Relaxed structures: Ti4CoNi3

The Ni and Co atoms of Ti4CoNi3 were arranged in different patterns on the sites that they share. All patterns used one cell of 16 atoms with 8 of these sites, and the atoms and the lattice relaxed.

Ti4CoNi3 (Cm), Cm order with 50% unlike pairs, relaxed in r2SCAN:
{"group": "Cm", "cell": {"a": 5.716, "b": 8.055, "c": 4.998, "beta": 111.93}, "sites": [["Co", "2a", 0.182, 0.5, 0.6787], ["Ni", "2a", 0.1785, 0, 0.6701], ["Ni", "4b", 0.0698, 0.2489, 0.3271], ["Ti", "2a", 0.2854, 0.5, 0.2067], ["Ti", "2a", 0.2925, 0, 0.2227], ["Ti", "4b", 0.461, 0.2503, 0.7838]]}

Ti4CoNi3 (Cm), Cm order with 50% unlike pairs, relaxed in PBEsol:
{"group": "Cm", "cell": {"a": 5.704, "b": 8.002, "c": 4.941, "beta": 111.36}, "sites": [["Co", "2a", 0.1802, 0.5, 0.6784], ["Ni", "2a", 0.1764, 0, 0.6698], ["Ni", "4b", 0.0718, 0.249, 0.3277], ["Ti", "2a", 0.2875, 0.5, 0.2055], ["Ti", "2a", 0.2942, 0, 0.2207], ["Ti", "4b", 0.459, 0.25, 0.7851]]}

Ti4CoNi3 (Cm), Cm order with 50% unlike pairs, relaxed in r2SCAN+rVV10:
{"group": "Cm", "cell": {"a": 5.677, "b": 8.063, "c": 5.004, "beta": 112.67}, "sites": [["Co", "2a", 0.1843, 0.5, 0.6786], ["Ni", "2a", 0.1816, 0, 0.6707], ["Ni", "4b", 0.0671, 0.2488, 0.3266], ["Ti", "2a", 0.2823, 0.5, 0.2065], ["Ti", "2a", 0.2897, 0, 0.2225], ["Ti", "4b", 0.464, 0.2507, 0.7842]]}

Ti4CoNi3 (P-1), P-1 order with 50% unlike pairs, relaxed in PBEsol:
{"group": "P-1", "cell": {"a": 5.707, "b": 6.195, "c": 6.196, "alpha": 80.3, "beta": 79.86, "gamma": 79.9}, "sites": [["Co", "2i", 0.216, 0.2143, 0.965], ["Ni", "2i", 0.2174, 0.7111, 0.4607], ["Ni", "2i", 0.2831, 0.2897, 0.5386], ["Ni", "2i", 0.2858, 0.7895, 0.0409], ["Ti", "2i", 0.0572, 0.9819, 0.7384], ["Ti", "2i", 0.0606, 0.4821, 0.2257], ["Ti", "2i", 0.4379, 0.5149, 0.7705], ["Ti", "2i", 0.4406, 0.0207, 0.2657]]}

Ti4CoNi3 (P-1), P-1 order with 50% unlike pairs, relaxed in r2SCAN+rVV10:
{"group": "P-1", "cell": {"a": 5.676, "b": 6.205, "c": 6.206, "alpha": 80.91, "beta": 81.24, "gamma": 81.21}, "sites": [["Co", "2i", 0.2802, 0.5349, 0.2856], ["Ni", "2i", 0.2187, 0.4596, 0.711], ["Ni", "2i", 0.221, 0.9619, 0.2106], ["Ni", "2i", 0.2779, 0.0388, 0.7885], ["Ti", "2i", 0.0539, 0.2348, 0.4796], ["Ti", "2i", 0.0568, 0.7303, 0.986], ["Ti", "2i", 0.4447, 0.2731, 0.0183], ["Ti", "2i", 0.448, 0.7621, 0.5169]]}

Ti4CoNi3 (P-1), P-1 order with 38% unlike pairs, relaxed in r2SCAN:
{"group": "P-1", "cell": {"a": 5.733, "b": 6.24, "c": 6.242, "alpha": 79.99, "beta": 79.74, "gamma": 79.68}, "sites": [["Co", "2i", 0.4631, 0.2154, 0.4642], ["Ni", "2i", 0.0316, 0.2889, 0.0396], ["Ni", "2i", 0.0344, 0.7904, 0.5401], ["Ni", "2i", 0.4644, 0.7106, 0.9617], ["Ti", "2i", 0.1925, 0.5132, 0.269], ["Ti", "2i", 0.1947, 0.0194, 0.7634], ["Ti", "2i", 0.3125, 0.9824, 0.2377], ["Ti", "2i", 0.3152, 0.4808, 0.7261]]}

Ti4CoNi3 (P-1), P-1 order with 38% unlike pairs, relaxed in PBEsol:
{"group": "P-1", "cell": {"a": 5.722, "b": 6.207, "c": 6.207, "alpha": 79.93, "beta": 79.19, "gamma": 79.13}, "sites": [["Co", "2i", 0.4617, 0.2154, 0.4643], ["Ni", "2i", 0.0331, 0.2892, 0.0398], ["Ni", "2i", 0.0359, 0.7908, 0.5405], ["Ni", "2i", 0.4628, 0.7106, 0.9616], ["Ti", "2i", 0.1901, 0.5137, 0.2702], ["Ti", "2i", 0.1923, 0.0205, 0.7639], ["Ti", "2i", 0.3147, 0.9816, 0.2371], ["Ti", "2i", 0.3172, 0.4805, 0.7255]]}

Ti4CoNi3 (P-1), P-1 order with 38% unlike pairs, relaxed in r2SCAN+rVV10:
{"group": "P-1", "cell": {"a": 5.695, "b": 6.213, "c": 6.214, "alpha": 80.51, "beta": 80.54, "gamma": 80.48}, "sites": [["Co", "2i", 0.4655, 0.2154, 0.4641], ["Ni", "2i", 0.0291, 0.2886, 0.0393], ["Ni", "2i", 0.0319, 0.7901, 0.5397], ["Ni", "2i", 0.4672, 0.7107, 0.9619], ["Ti", "2i", 0.1951, 0.5137, 0.2686], ["Ti", "2i", 0.1974, 0.0194, 0.7641], ["Ti", "2i", 0.3095, 0.9821, 0.2375], ["Ti", "2i", 0.3121, 0.4807, 0.7259]]}

Ti4CoNi3 (Cm), Cm order with 25% unlike pairs, relaxed in r2SCAN:
{"group": "Cm", "cell": {"a": 9.461, "b": 8.067, "c": 2.854, "beta": 101.55}, "sites": [["Co", "2a", 0.2176, 0.5, 0.565], ["Ni", "2a", 0.2151, 0, 0.5566], ["Ni", "4b", 0.0428, 0.2495, 0.4418], ["Ti", "2a", 0.484, 0.5, 0.8874], ["Ti", "2a", 0.4902, 0, 0.8989], ["Ti", "4b", 0.2712, 0.2545, 0.1098]]}

Ti4CoNi3 (Cm), Cm order with 25% unlike pairs, relaxed in PBEsol:
{"group": "Cm", "cell": {"a": 9.411, "b": 8.018, "c": 2.848, "beta": 102.25}, "sites": [["Co", "2a", 0.2177, 0.5, 0.5682], ["Ni", "2a", 0.2149, 0, 0.5601], ["Ni", "4b", 0.0431, 0.2495, 0.4388], ["Ti", "2a", 0.483, 0.5, 0.8826], ["Ti", "2a", 0.4895, 0, 0.8939], ["Ti", "4b", 0.2717, 0.2546, 0.1143]]}

Ti4CoNi3 (Cm), Cm order with 25% unlike pairs, relaxed in r2SCAN+rVV10:
{"group": "Cm", "cell": {"a": 9.402, "b": 8.066, "c": 2.838, "beta": 100.88}, "sites": [["Co", "2a", 0.2176, 0.5, 0.5613], ["Ni", "2a", 0.2154, 0, 0.5525], ["Ni", "4b", 0.0425, 0.2495, 0.4456], ["Ti", "2a", 0.484, 0.5, 0.8916], ["Ti", "2a", 0.4898, 0, 0.9032], ["Ti", "4b", 0.2714, 0.2544, 0.1056]]}
